Relaxed structures: TaS2

In TaS2, one Ta atom in 8 (site 2 of 2) was replaced by Na, Cd or Te. All runs used one cell of 24 atoms, in which the atoms and the lattice relaxed.

TaS2 (R3m), relaxed in optB88-vdW (CP2K):
{"group": "R3m", "cell": {"a": 3.351, "c": 35.814}, "sites": [["S", "3a", 0, 0, 0.2904], ["S", "3a", 0, 0, 0.4559], ["S", "3a", 0, 0, 0.5429], ["S", "3a", 0, 0, 0.7096], ["Ta", "3a", 0, 0, 0.166], ["Ta", "3a", 0, 0, 0]]}

Na substituting for Ta (site 2 of 2) in TaS2 (R3m), 1 in 8, relaxed in r2SCAN+rVV10 (our DFT code):
{"group": "R3m", "cell": {"a": 6.788, "c": 35.574}, "sites": [["Na", "3a", 0, 0, 0.3332], ["S", "3a", 0, 0, 0.0424], ["S", "3a", 0, 0, 0.2091], ["S", "3a", 0, 0, 0.791], ["S", "3a", 0, 0, 0.9592], ["S", "9b", 0.0006, 0.5003, 0.7909], ["S", "9b", 0.0008, 0.5004, 0.209], ["S", "9b", 0.177, 0.354, 0.3786], ["S", "9b", 0.1793, 0.3585, 0.2893], ["Ta", "3a", 0, 0, 0.4997], ["Ta", "9b", 0.0013, 0.5007, 0.5001], ["Ta", "9b", 0.0187, 0.5093, 0.3343]]}

Na substituting for Ta (site 2 of 2) in TaS2 (R3m), 1 in 8, relaxed in rVV10 (our DFT code):
{"group": "R3m", "cell": {"a": 6.866, "c": 35.673}, "sites": [["Na", "3a", 0, 0, 0.333], ["S", "3a", 0, 0, 0.0429], ["S", "3a", 0, 0, 0.2096], ["S", "3a", 0, 0, 0.7905], ["S", "3a", 0, 0, 0.9588], ["S", "9b", 0.0008, 0.5004, 0.7905], ["S", "9b", 0.001, 0.5005, 0.2095], ["S", "9b", 0.1765, 0.353, 0.379], ["S", "9b", 0.179, 0.358, 0.2888], ["Ta", "3a", 0, 0, 0.4997], ["Ta", "9b", 0.0015, 0.5008, 0.5001], ["Ta", "9b", 0.0187, 0.5094, 0.3344]]}

Cd substituting for Ta (site 2 of 2) in TaS2 (R3m), 1 in 8, relaxed in r2SCAN+rVV10 (our DFT code):
{"group": "R3m", "cell": {"a": 6.773, "c": 35.881}, "sites": [["Cd", "3a", 0, 0, 0.6723], ["S", "3a", 0, 0, 0.0394], ["S", "3a", 0, 0, 0.2088], ["S", "3a", 0, 0, 0.7911], ["S", "3a", 0, 0, 0.9565], ["S", "9b", 0.0106, 0.5053, 0.9548], ["S", "9b", 0.0298, 0.5149, 0.0445], ["S", "9b", 0.1667, 0.3334, 0.1245], ["S", "9b", 0.1668, 0.3336, 0.542], ["Ta", "3a", 0, 0, 0.4999], ["Ta", "9b", 0.1672, 0.3343, 0.8333], ["Ta", "9b", 0.1768, 0.3535, 0.9978]]}

Cd substituting for Ta (site 2 of 2) in TaS2 (R3m), 1 in 8, relaxed in rVV10 (our DFT code):
{"group": "R3m", "cell": {"a": 6.862, "c": 35.92}, "sites": [["Cd", "3a", 0, 0, 0.3238], ["S", "3a", 0, 0, 0.0449], ["S", "3a", 0, 0, 0.2093], ["S", "3a", 0, 0, 0.7905], ["S", "3a", 0, 0, 0.9611], ["S", "9b", 0.0002, 0.5001, 0.7909], ["S", "9b", 0.1668, 0.3335, 0.5426], ["S", "9b", 0.17, 0.34, 0.3789], ["S", "9b", 0.1847, 0.3693, 0.2883], ["Ta", "3a", 0, 0, 0.5001], ["Ta", "9b", 0.0013, 0.5006, 0.5], ["Ta", "9b", 0.0191, 0.5095, 0.3365]]}

Cd substituting for Ta (site 2 of 2) in TaS2 (R3m), 1 in 8, relaxed in optB88-vdW (CP2K):
{"group": "R3m", "cell": {"a": 6.798, "c": 35.782}, "sites": [["Cd", "3a", 0, 0, 0.6748], ["S", "3a", 0, 0, 0.0394], ["S", "3a", 0, 0, 0.2093], ["S", "3a", 0, 0, 0.7908], ["S", "3a", 0, 0, 0.9554], ["S", "9b", 0.0002, 0.5001, 0.7909], ["S", "9b", 0.01, 0.505, 0.9544], ["S", "9b", 0.0354, 0.5177, 0.0451], ["S", "9b", 0.1668, 0.3335, 0.5423], ["Ta", "3a", 0, 0, 0.4999], ["Ta", "9b", 0.1672, 0.3344, 0.8333], ["Ta", "9b", 0.1758, 0.3517, 0.9972]]}

Te substituting for Ta (site 2 of 2) in TaS2 (R3m), 1 in 8, relaxed in r2SCAN+rVV10 (our DFT code):
24
Lattice="3.4112 5.9039 0.0068 3.4073 -5.9017 0 -0.0132 -3.9421 -12.0108" pbc="T T T"
Ta -0.001 -3.93 -12.01
S 3.407 -5.897 -10.511
S 1.705 -2.945 -10.505
S 5.11 -2.943 -10.505
S 3.41 0.002 -10.505
S 3.275 -7.739 -7.625
S 1.745 -5.09 -7.625
S 5.078 -4.932 -7.473
S 3.536 -1.888 -7.55
Ta 3.328 -5.943 -5.971
Te 1.263 -3.2 -6.025
Ta 5.108 -2.875 -5.968
Ta 3.467 -0.033 -5.968
S 1.675 0.972 -4.473
S 3.523 -1.895 -4.41
S 5.16 0.838 -4.35
S 3.301 4.058 -4.35
S 3.425 -3.921 -1.501
S 1.72 -0.967 -1.501
S 5.127 -0.969 -1.494
S 3.422 1.981 -1.499
Ta 1.716 -2.939 -0.006
Ta 3.425 0.014 0.004
Ta 1.72 2.967 0.004

Te substituting for Ta (site 2 of 2) in TaS2 (R3m), 1 in 8, relaxed in rVV10 (our DFT code):
24
Lattice="3.4537 5.9828 0.0082 3.4544 -5.9832 0 -0.0145 -3.9972 -11.9948" pbc="T T T"
S 3.45 -5.981 -10.481
S 1.725 -2.988 -10.47
S 5.174 -2.986 -10.472
S 3.451 -0.002 -10.472
S 3.311 -7.839 -7.639
S 1.771 -5.171 -7.639
S 3.586 -1.913 -7.556
S 5.149 -5 -7.477
Ta 3.377 -6.022 -5.954
Te 1.287 -3.24 -6.028
Ta 5.176 -2.92 -5.953
Ta 3.509 -0.033 -5.953
S 3.57 -1.922 -4.381
S 1.7 0.987 -4.44
S 5.23 0.842 -4.316
S 3.34 4.116 -4.316
S 3.471 -3.977 -1.522
S 1.741 -0.981 -1.522
S 5.192 -0.986 -1.513
S 3.464 2.005 -1.52
Ta 1.737 -2.981 -0.011
Ta 0.01 0.011 0
Ta 3.469 0.012 0.003
Ta 1.741 3.006 0.003

Te substituting for Ta (site 2 of 2) in TaS2 (R3m), 1 in 8, relaxed in optB88-vdW (CP2K):
24
Lattice="3.4139 5.9318 0.0114 3.4302 -5.9412 0 -0.0148 -3.9694 -11.9448" pbc="T T T"
Ta -0.006 -3.959 -11.944
S 3.42 -5.942 -10.442
S 1.706 -2.971 -10.429
S 5.123 -2.973 -10.43
S 3.412 -0.01 -10.43
S 3.273 -7.775 -7.609
S 1.759 -5.152 -7.609
S 3.558 -1.902 -7.525
S 5.111 -4.965 -7.447
Te 1.302 -3.204 -6.004
Ta 3.355 -5.98 -5.931
Ta 5.129 -2.908 -5.928
Ta 3.472 -0.038 -5.928
S 3.539 -1.912 -4.364
S 1.685 0.978 -4.421
S 5.176 0.809 -4.294
S 3.284 4.086 -4.294
S 3.442 -3.952 -1.508
S 1.724 -0.977 -1.508
S 5.142 -0.987 -1.496
S 3.428 1.984 -1.504
Ta 1.724 -2.96 -0.009
Ta 3.435 0.007 0.005
Ta 1.719 2.979 0.005
